Relaxed structures: La6ZnGeC2

In La6ZnGeC2, every Ge atom was replaced by Si, Sn or Pb. Each began in the structure of La6ZnGeC2, and the atoms and the lattice relaxed within its symmetry.

La6ZnSnC2 (P4/mmm), held on the lattice of La6ZnGeC2, relaxed in PBEsol (VASP):
{"group": "P4/mmm", "cell": {"a": 5.089, "c": 10.189}, "sites": [["C", "2h", 0.5, 0.5, 0.2488], ["La", "1c", 0.5, 0.5, 0], ["La", "1d", 0.5, 0.5, 0.5], ["La", "4i", 0, 0.5, 0.2545], ["Sn", "1a", 0, 0, 0], ["Zn", "1b", 0, 0, 0.5]]}
